Crystal record: Ca2LaLu (P4mm)

Ca2LaLu was derived from Ca2LaY (P4mm) by replacing Y by Lu.

Structure relaxed by r2SCAN in our DFT code. Relaxed separately: the hybrid HISS (our DFT code).

Computing times, on virtual CPUs of a shared AMD EPYC server
Method | k-points | One run
r2SCAN (our DFT code) | 11×11×4 | 65 s on 1 CPU
r2SCAN+D3(BJ) (our DFT code) | 11×11×4 | 50 s on 1 CPU
HISS (our DFT code) | 9×9×3 | 56 s on 4 CPUs
HSE06 (our DFT code) | 9×9×3 | 59 s on 4 CPUs
One run is the wall time to compute the 4-atom cell from scratch, at fixed geometry with those k-points, plus any analysis of its bands, orbitals and charges, which differs between methods.

The plasma energy is the unscreened one, from the bands' slopes on the Fermi surface, which was sampled on a fine grid of its own, and not on the k-mesh. It is not the plasmon's energy, which is shifted by transitions between bands. Among metals that have been measured, Drude fits to optical data mostly come within 10% of such values for simple and noble metals. They are up to about 40% lower for transition metals and their compounds, and lower still for strongly correlated ones. The mean over directions is a root mean square. The product ρλ of resistivity and mean free path follows from the Fermi surface alone, which was sampled on a fine grid of its own, and not on the k-mesh. It assumes one mean free path λ for all electrons, and gives neither ρ nor λ by itself. The smaller it is, the less resistivity a thin film's or wire's surfaces add. As a guide to real films it is rough: among metals that have been measured, fits to resistivity against thickness match it for some, and are larger for most, at times tenfold. The mean over directions is a harmonic one. HISS tends to make a metal's bands too wide and its moments too large, so a GGA is often nearer to measurement. HISS is a doubly range-separated hybrid on PBE, with exact exchange only at middle range.

The crystal is tetragonal (P4mm). Its primitive cell in extended XYZ format, in Å:
4
Lattice="3.8312 0 0 0 3.8312 0 0 0 10.3476" pbc="T T T"
Ca 0 0 10.26
Ca 1.916 1.916 2.787
Lu 1.916 1.916 7.791
La 0 0 5.61

Formation energy (eV/atom): r2SCAN gives 0.069
Volume per atom (Å³): r2SCAN gives 37.97, HISS gives 40.12
Drude plasma energy (mean over directions), in eV: r2SCAN gives 1.92
Resistivity times mean free path, ρλ (mean over directions), in 10⁻¹⁶ Ω m²: r2SCAN gives 34.1

It has no band gap in r2SCAN. It has none in HISS either. LDA in the program VASP disagrees on the volume per atom, giving 33.34 Å³. Local-orbital WC in the program SIESTA disagrees on the volume per atom, giving 35.13 Å³. rMS-RPBEl in the program VASP has no result, as its relaxation didn't settle in 14 steps.

At 0 K, r2SCAN finds no imaginary vibration in a supercell of 128 atoms. In r2SCAN it is unstable against its elements.